Crystal record: ScHf3O2S2 (P3m1)

ScHf3O2S2 was modelled from ScHf3C2S2 (P3m1) by replacing C by O.

The geometry is from r2SCAN (500 eV cutoff) under symmetry constraints. Values from the hybrid HSE06 and PBEsol follow a separate relaxation.

Computing times, on virtual CPUs of a shared AMD EPYC server
Method | k-points | One run
r2SCAN | 12×12×3 | 74 s on 1 CPU
PBEsol | 12×12×3 | 41 s on 1 CPU
r2SCAN+SOC | 12×12×3 | 2.2 min on 2 CPUs
HSE06 | 10×10×3 | 71 s on 6 CPUs
HSE12s | 10×10×3 | 92 s on 6 CPUs
One run is the wall time to compute the 8-atom cell from scratch, at fixed geometry with those k-points, plus any analysis of its bands, orbitals and charges, which differs between methods.

A machine-learned potential finds that this structure, once disturbed, distorts and gains at least 101 meV per atom. The formation energy's elemental references include the S8 molecule. HSE06 tends to make a metal's bands too wide and its moments too large, so a GGA is often nearer to measurement. The density of states is a broadened average over interpolated bands, and can be 20% or more from the value at the Fermi level itself.

Method | Formation energy (eV/atom) | Volume per atom (Å³) | Bulk modulus (GPa) | Density of states at E_F (states/eV per atom)
r2SCAN | −1.975 | 14.15 | n/a | 0.55
HSE06 | −1.854 | 14.07 | n/a | 0.44
PBEsol | −1.959 | 13.81 | 176 | 0.59

It has no band gap in r2SCAN, and the states at the Fermi level are mainly Hf d and Sc d. It has none in HSE06 or HSE12s either.

At 0 K, PBEsol finds no imaginary vibration at the zone centre.

The crystal is trigonal (P3m1). Its primitive cell in JSON:
{"lattice_angstrom": [[3.1981, 0.0, 0.0], [-1.5991, 2.7697, 0.0], [0.0, 0.0, 12.782]], "species": ["O", "O", "S", "S", "Sc", "Hf", "Hf", "Hf"], "fractional": [[0.6667, 0.3333, 0.4004], [0.6667, 0.3333, 0.9034], [0.0, 0.0, 0.6509], [0.3333, 0.6667, 0.1415], [0.0, 0.0, 0.0052], [0.0, 0.0, 0.2817], [0.3333, 0.6667, 0.511], [0.3333, 0.6667, 0.7916]]}